Relaxed structures: Zr5Si3

In Zr5Si3, one Si atom in 12 (9-fold site) was replaced by Al, Ga or Ge. All runs used one cell of 32 atoms, in which the atoms and the lattice relaxed.

Zr5Si3 (Fmmm), relaxed in r2SCAN:
{"group": "Fmmm", "cell": {"a": 9.897, "b": 9.9, "c": 12.479}, "sites": [["Si", "8f", 0.25, 0.25, 0.25], ["Si", "8g", 0.1268, 0, 0], ["Si", "8h", 0, 0.1268, 0.5], ["Zr", "8e", 0.25, 0.25, 0], ["Zr", "16m", 0, 0.1664, 0.1473], ["Zr", "16n", 0.1663, 0, 0.3526]]}

Zr5Si3 (Fmmm), relaxed in PBEsol:
{"group": "Fmmm", "cell": {"a": 9.819, "b": 9.825, "c": 12.325}, "sites": [["Si", "8f", 0.25, 0.25, 0.25], ["Si", "8g", 0.1273, 0, 0], ["Si", "8h", 0, 0.1273, 0.5], ["Zr", "8e", 0.25, 0.25, 0], ["Zr", "16m", 0, 0.1665, 0.148], ["Zr", "16n", 0.1664, 0, 0.3519]]}

Zr5Si3 (Fmmm), relaxed in r2SCAN+D3(BJ)-ATM+SOC:
{"group": "Fmmm", "cell": {"a": 9.866, "b": 9.871, "c": 12.417}, "sites": [["Si", "8f", 0.25, 0.25, 0.25], ["Si", "8g", 0.1268, 0, 0], ["Si", "8h", 0, 0.1269, 0.5], ["Zr", "8e", 0.25, 0.25, 0], ["Zr", "16m", 0, 0.1663, 0.1476], ["Zr", "16n", 0.1662, 0, 0.3523]]}

Zr5Si3 (Fmmm), relaxed in HSE06:
{"group": "Fmmm", "cell": {"a": 9.872, "b": 9.874, "c": 12.427}, "sites": [["Si", "8f", 0.25, 0.25, 0.25], ["Si", "8g", 0.1277, 0, 0], ["Si", "8h", 0, 0.1277, 0.5], ["Zr", "8e", 0.25, 0.25, 0], ["Zr", "16m", 0, 0.1657, 0.1475], ["Zr", "16n", 0.1656, 0, 0.3524]]}

Zr5Si3 (Fmmm), relaxed in HSEsol:
{"group": "Fmmm", "cell": {"a": 9.817, "b": 9.821, "c": 12.319}, "sites": [["Si", "8f", 0.25, 0.25, 0.25], ["Si", "8g", 0.1276, 0, 0], ["Si", "8h", 0, 0.1276, 0.5], ["Zr", "8e", 0.25, 0.25, 0], ["Zr", "16m", 0, 0.1657, 0.1478], ["Zr", "16n", 0.1656, 0, 0.3521]]}

Al substituting for Si (9-fold site) in Zr5Si3 (Fmmm), 1 in 12, relaxed in r2SCAN:
{"group": "Cmm2", "cell": {"a": 9.935, "b": 12.448, "c": 9.947}, "sites": [["Al", "2b", 0, 0.5, 0.1222], ["Si", "2a", 0, 0, 0.6227], ["Si", "2a", 0, 0, 0.8773], ["Si", "2b", 0, 0.5, 0.3764], ["Si", "4c", 0.25, 0.25, 0.5016], ["Si", "4c", 0.25, 0.25, 0.9991], ["Si", "4d", 0.1268, 0, 0.2495], ["Si", "4d", 0.1274, 0.5, 0.7503], ["Zr", "4d", 0.247, 0, 0.9985], ["Zr", "4d", 0.2497, 0, 0.5006], ["Zr", "4e", 0, 0.1471, 0.4169], ["Zr", "4e", 0, 0.1492, 0.0844], ["Zr", "4e", 0, 0.3499, 0.9107], ["Zr", "4e", 0, 0.3528, 0.5844], ["Zr", "8f", 0.1658, 0.1475, 0.7498], ["Zr", "8f", 0.1687, 0.3507, 0.2526]]}

Al substituting for Si (9-fold site) in Zr5Si3 (Fmmm), 1 in 12, relaxed in PBEsol:
{"group": "Cmm2", "cell": {"a": 9.856, "b": 12.296, "c": 9.868}, "sites": [["Al", "2b", 0, 0.5, 0.1215], ["Si", "2a", 0, 0, 0.6224], ["Si", "2a", 0, 0, 0.8777], ["Si", "2b", 0, 0.5, 0.3769], ["Si", "4c", 0.25, 0.25, 0.5018], ["Si", "4c", 0.25, 0.25, 0.9991], ["Si", "4d", 0.1274, 0, 0.2495], ["Si", "4d", 0.1278, 0.5, 0.7503], ["Zr", "4d", 0.2471, 0, 0.9985], ["Zr", "4d", 0.2498, 0, 0.5005], ["Zr", "4e", 0, 0.1477, 0.417], ["Zr", "4e", 0, 0.1497, 0.0842], ["Zr", "4e", 0, 0.349, 0.9105], ["Zr", "4e", 0, 0.3522, 0.5841], ["Zr", "8f", 0.166, 0.148, 0.7499], ["Zr", "8f", 0.1687, 0.3499, 0.2527]]}

Al substituting for Si (9-fold site) in Zr5Si3 (Fmmm), 1 in 12, relaxed in r2SCAN+D3(BJ)-ATM+SOC:
{"group": "Cmm2", "cell": {"a": 9.907, "b": 12.379, "c": 9.917}, "sites": [["Al", "2b", 0, 0.5, 0.1221], ["Si", "2a", 0, 0, 0.6227], ["Si", "2a", 0, 0, 0.8774], ["Si", "2b", 0, 0.5, 0.3764], ["Si", "4c", 0.25, 0.25, 0.5016], ["Si", "4c", 0.25, 0.25, 0.9991], ["Si", "4d", 0.1269, 0, 0.2495], ["Si", "4d", 0.1275, 0.5, 0.7504], ["Zr", "4d", 0.247, 0, 0.9985], ["Zr", "4d", 0.2497, 0, 0.5005], ["Zr", "4e", 0, 0.1474, 0.4167], ["Zr", "4e", 0, 0.1496, 0.0846], ["Zr", "4e", 0, 0.3496, 0.9106], ["Zr", "4e", 0, 0.3525, 0.5846], ["Zr", "8f", 0.1656, 0.1478, 0.7498], ["Zr", "8f", 0.1684, 0.3504, 0.2526]]}

Al substituting for Si (9-fold site) in Zr5Si3 (Fmmm), 1 in 12, relaxed in HSE06:
{"group": "Cmm2", "cell": {"a": 9.917, "b": 12.386, "c": 9.924}, "sites": [["Al", "2b", 0, 0.5, 0.1211], ["Si", "2a", 0, 0, 0.6215], ["Si", "2a", 0, 0, 0.8787], ["Si", "2b", 0, 0.5, 0.3771], ["Si", "4c", 0.25, 0.25, 0.5016], ["Si", "4c", 0.25, 0.25, 0.9989], ["Si", "4d", 0.1279, 0, 0.2494], ["Si", "4d", 0.1288, 0.5, 0.7505], ["Zr", "4d", 0.2467, 0, 0.9985], ["Zr", "4d", 0.2496, 0, 0.5006], ["Zr", "4e", 0, 0.1475, 0.4159], ["Zr", "4e", 0, 0.1498, 0.0854], ["Zr", "4e", 0, 0.3497, 0.9094], ["Zr", "4e", 0, 0.3524, 0.5856], ["Zr", "8f", 0.1646, 0.1478, 0.7496], ["Zr", "8f", 0.1674, 0.3504, 0.253]]}

Al substituting for Si (9-fold site) in Zr5Si3 (Fmmm), 1 in 12, relaxed in HSEsol:
{"group": "Cmm2", "cell": {"a": 9.86, "b": 12.28, "c": 9.868}, "sites": [["Al", "2b", 0, 0.5, 0.1211], ["Si", "2a", 0, 0, 0.6216], ["Si", "2a", 0, 0, 0.8785], ["Si", "2b", 0, 0.5, 0.377], ["Si", "4c", 0.25, 0.25, 0.5017], ["Si", "4c", 0.25, 0.25, 0.999], ["Si", "4d", 0.1278, 0, 0.2493], ["Si", "4d", 0.1286, 0.5, 0.7504], ["Zr", "4d", 0.2467, 0, 0.9984], ["Zr", "4d", 0.2497, 0, 0.5006], ["Zr", "4e", 0, 0.1478, 0.4159], ["Zr", "4e", 0, 0.1502, 0.0853], ["Zr", "4e", 0, 0.3492, 0.9095], ["Zr", "4e", 0, 0.3521, 0.5854], ["Zr", "8f", 0.1647, 0.1481, 0.7496], ["Zr", "8f", 0.1674, 0.35, 0.253]]}

Ga substituting for Si (9-fold site) in Zr5Si3 (Fmmm), 1 in 12, relaxed in r2SCAN:
{"group": "Cmm2", "cell": {"a": 9.922, "b": 12.461, "c": 9.933}, "sites": [["Ga", "2b", 0, 0.5, 0.1205], ["Si", "2a", 0, 0, 0.6227], ["Si", "2a", 0, 0, 0.8775], ["Si", "2b", 0, 0.5, 0.3773], ["Si", "4c", 0.25, 0.25, 0.501], ["Si", "4c", 0.25, 0.25, 0.9995], ["Si", "4d", 0.127, 0, 0.2497], ["Si", "4d", 0.1273, 0.5, 0.7504], ["Zr", "4d", 0.2473, 0, 0.9988], ["Zr", "4d", 0.2497, 0, 0.5005], ["Zr", "4e", 0, 0.1473, 0.4165], ["Zr", "4e", 0, 0.1485, 0.0842], ["Zr", "4e", 0, 0.3504, 0.9118], ["Zr", "4e", 0, 0.3528, 0.5843], ["Zr", "8f", 0.1661, 0.1474, 0.7499], ["Zr", "8f", 0.1682, 0.3515, 0.2522]]}

Ga substituting for Si (9-fold site) in Zr5Si3 (Fmmm), 1 in 12, relaxed in PBEsol:
{"group": "Cmm2", "cell": {"a": 9.844, "b": 12.309, "c": 9.853}, "sites": [["Ga", "2b", 0, 0.5, 0.1202], ["Si", "2a", 0, 0, 0.6224], ["Si", "2a", 0, 0, 0.8778], ["Si", "2b", 0, 0.5, 0.3776], ["Si", "4c", 0.25, 0.25, 0.5012], ["Si", "4c", 0.25, 0.25, 0.9996], ["Si", "4d", 0.1275, 0, 0.2497], ["Si", "4d", 0.1277, 0.5, 0.7504], ["Zr", "4d", 0.2476, 0, 0.9989], ["Zr", "4d", 0.2498, 0, 0.5005], ["Zr", "4e", 0, 0.1478, 0.4167], ["Zr", "4e", 0, 0.149, 0.084], ["Zr", "4e", 0, 0.3497, 0.9121], ["Zr", "4e", 0, 0.3521, 0.584], ["Zr", "8f", 0.1663, 0.148, 0.75], ["Zr", "8f", 0.1681, 0.3507, 0.2521]]}

Ga substituting for Si (9-fold site) in Zr5Si3 (Fmmm), 1 in 12, relaxed in r2SCAN+D3(BJ)-ATM+SOC:
{"group": "Cmm2", "cell": {"a": 9.894, "b": 12.394, "c": 9.903}, "sites": [["Ga", "2b", 0, 0.5, 0.1205], ["Si", "2a", 0, 0, 0.6227], ["Si", "2a", 0, 0, 0.8775], ["Si", "2b", 0, 0.5, 0.3773], ["Si", "4c", 0.25, 0.25, 0.501], ["Si", "4c", 0.25, 0.25, 0.9995], ["Si", "4d", 0.1271, 0, 0.2497], ["Si", "4d", 0.1273, 0.5, 0.7504], ["Zr", "4d", 0.2473, 0, 0.9988], ["Zr", "4d", 0.2497, 0, 0.5005], ["Zr", "4e", 0, 0.1476, 0.4163], ["Zr", "4e", 0, 0.1489, 0.0844], ["Zr", "4e", 0, 0.3501, 0.9118], ["Zr", "4e", 0, 0.3524, 0.5845], ["Zr", "8f", 0.1659, 0.1476, 0.7499], ["Zr", "8f", 0.1679, 0.3512, 0.2522]]}

Ga substituting for Si (9-fold site) in Zr5Si3 (Fmmm), 1 in 12, relaxed in HSE06:
{"group": "Cmm2", "cell": {"a": 9.903, "b": 12.402, "c": 9.912}, "sites": [["Ga", "2b", 0, 0.5, 0.1195], ["Si", "2a", 0, 0, 0.6215], ["Si", "2a", 0, 0, 0.8788], ["Si", "2b", 0, 0.5, 0.3783], ["Si", "4c", 0.25, 0.25, 0.5011], ["Si", "4c", 0.25, 0.25, 0.9993], ["Si", "4d", 0.128, 0, 0.2496], ["Si", "4d", 0.1285, 0.5, 0.7505], ["Zr", "4d", 0.2469, 0, 0.9987], ["Zr", "4d", 0.2496, 0, 0.5006], ["Zr", "4e", 0, 0.1475, 0.4156], ["Zr", "4e", 0, 0.1491, 0.085], ["Zr", "4e", 0, 0.3502, 0.9105], ["Zr", "4e", 0, 0.3524, 0.5854], ["Zr", "8f", 0.165, 0.1476, 0.7498], ["Zr", "8f", 0.1671, 0.3512, 0.2526]]}

Ga substituting for Si (9-fold site) in Zr5Si3 (Fmmm), 1 in 12, relaxed in HSEsol:
{"group": "Cmm2", "cell": {"a": 9.845, "b": 12.297, "c": 9.854}, "sites": [["Ga", "2b", 0, 0.5, 0.1198], ["Si", "2a", 0, 0, 0.6217], ["Si", "2a", 0, 0, 0.8786], ["Si", "2b", 0, 0.5, 0.378], ["Si", "4c", 0.25, 0.25, 0.5012], ["Si", "4c", 0.25, 0.25, 0.9994], ["Si", "4d", 0.1279, 0, 0.2496], ["Si", "4d", 0.1283, 0.5, 0.7504], ["Zr", "4d", 0.2471, 0, 0.9987], ["Zr", "4d", 0.2497, 0, 0.5005], ["Zr", "4e", 0, 0.1478, 0.4157], ["Zr", "4e", 0, 0.1493, 0.0849], ["Zr", "4e", 0, 0.35, 0.911], ["Zr", "4e", 0, 0.3521, 0.5852], ["Zr", "8f", 0.1651, 0.148, 0.7498], ["Zr", "8f", 0.167, 0.3508, 0.2524]]}

Ge substituting for Si (9-fold site) in Zr5Si3 (Fmmm), 1 in 12, relaxed in r2SCAN:
{"group": "Cmm2", "cell": {"a": 9.908, "b": 12.488, "c": 9.915}, "sites": [["Ge", "2b", 0, 0.5, 0.1199], ["Si", "2a", 0, 0, 0.623], ["Si", "2a", 0, 0, 0.8767], ["Si", "2b", 0, 0.5, 0.38], ["Si", "4c", 0.25, 0.25, 0.0002], ["Si", "4c", 0.25, 0.25, 0.5002], ["Si", "4d", 0.1271, 0.5, 0.7501], ["Si", "4d", 0.1271, 0, 0.2499], ["Zr", "4d", 0.2483, 0, 0.9991], ["Zr", "4d", 0.2498, 0, 0.5002], ["Zr", "4e", 0, 0.1474, 0.4159], ["Zr", "4e", 0, 0.1475, 0.0838], ["Zr", "4e", 0, 0.3506, 0.9131], ["Zr", "4e", 0, 0.3522, 0.5843], ["Zr", "8f", 0.1663, 0.1474, 0.7501], ["Zr", "8f", 0.167, 0.3522, 0.2517]]}

Ge substituting for Si (9-fold site) in Zr5Si3 (Fmmm), 1 in 12, relaxed in PBEsol:
{"group": "Cmm2", "cell": {"a": 9.833, "b": 12.33, "c": 9.835}, "sites": [["Ge", "2b", 0, 0.5, 0.1196], ["Si", "2a", 0, 0, 0.6226], ["Si", "2a", 0, 0, 0.8771], ["Si", "2b", 0, 0.5, 0.3802], ["Si", "4c", 0.25, 0.25, 0.0003], ["Si", "4c", 0.25, 0.25, 0.5002], ["Si", "4d", 0.1276, 0.5, 0.7501], ["Si", "4d", 0.1276, 0, 0.2499], ["Zr", "4d", 0.2485, 0, 0.9992], ["Zr", "4d", 0.2499, 0, 0.5002], ["Zr", "4e", 0, 0.1481, 0.4161], ["Zr", "4e", 0, 0.1481, 0.0837], ["Zr", "4e", 0, 0.3501, 0.9134], ["Zr", "4e", 0, 0.3515, 0.5841], ["Zr", "8f", 0.1664, 0.1481, 0.75], ["Zr", "8f", 0.167, 0.3516, 0.2515]]}

Ge substituting for Si (9-fold site) in Zr5Si3 (Fmmm), 1 in 12, relaxed in r2SCAN+D3(BJ)-ATM+SOC:
{"group": "Cmm2", "cell": {"a": 9.88, "b": 12.423, "c": 9.885}, "sites": [["Ge", "2b", 0, 0.5, 0.1198], ["Si", "2a", 0, 0, 0.623], ["Si", "2a", 0, 0, 0.8768], ["Si", "2b", 0, 0.5, 0.38], ["Si", "4c", 0.25, 0.25, 0.0002], ["Si", "4c", 0.25, 0.25, 0.5002], ["Si", "4d", 0.1271, 0.5, 0.7501], ["Si", "4d", 0.1272, 0, 0.2499], ["Zr", "4d", 0.2483, 0, 0.9991], ["Zr", "4d", 0.2498, 0, 0.5002], ["Zr", "4e", 0, 0.1477, 0.4158], ["Zr", "4e", 0, 0.1478, 0.084], ["Zr", "4e", 0, 0.3503, 0.913], ["Zr", "4e", 0, 0.3519, 0.5844], ["Zr", "8f", 0.1662, 0.1477, 0.75], ["Zr", "8f", 0.1668, 0.3519, 0.2516]]}

Ge substituting for Si (9-fold site) in Zr5Si3 (Fmmm), 1 in 12, relaxed in HSE06:
{"group": "Cmm2", "cell": {"a": 9.884, "b": 12.432, "c": 9.89}, "sites": [["Ge", "2b", 0, 0.5, 0.1193], ["Si", "2a", 0, 0, 0.6221], ["Si", "2a", 0, 0, 0.8777], ["Si", "2b", 0, 0.5, 0.3808], ["Si", "4c", 0.25, 0.25, 0.0002], ["Si", "4c", 0.25, 0.25, 0.5001], ["Si", "4d", 0.128, 0.5, 0.7501], ["Si", "4d", 0.128, 0, 0.2499], ["Zr", "4d", 0.2484, 0, 0.9991], ["Zr", "4d", 0.2499, 0, 0.5002], ["Zr", "4e", 0, 0.1476, 0.4151], ["Zr", "4e", 0, 0.1477, 0.0845], ["Zr", "4e", 0, 0.3506, 0.9126], ["Zr", "4e", 0, 0.352, 0.5849], ["Zr", "8f", 0.1655, 0.1476, 0.75], ["Zr", "8f", 0.1662, 0.352, 0.2516]]}

Ge substituting for Si (9-fold site) in Zr5Si3 (Fmmm), 1 in 12, relaxed in HSEsol:
{"group": "Cmm2", "cell": {"a": 9.829, "b": 12.325, "c": 9.833}, "sites": [["Ge", "2b", 0, 0.5, 0.1196], ["Si", "2a", 0, 0, 0.6223], ["Si", "2a", 0, 0, 0.8775], ["Si", "2b", 0, 0.5, 0.3805], ["Si", "4c", 0.25, 0.25, 0.0002], ["Si", "4c", 0.25, 0.25, 0.5002], ["Si", "4d", 0.1278, 0.5, 0.7501], ["Si", "4d", 0.1279, 0, 0.2499], ["Zr", "4d", 0.2485, 0, 0.9992], ["Zr", "4d", 0.2499, 0, 0.5001], ["Zr", "4e", 0, 0.1479, 0.4153], ["Zr", "4e", 0, 0.1479, 0.0844], ["Zr", "4e", 0, 0.3504, 0.9129], ["Zr", "4e", 0, 0.3517, 0.5848], ["Zr", "8f", 0.1656, 0.1479, 0.75], ["Zr", "8f", 0.1662, 0.3517, 0.2515]]}
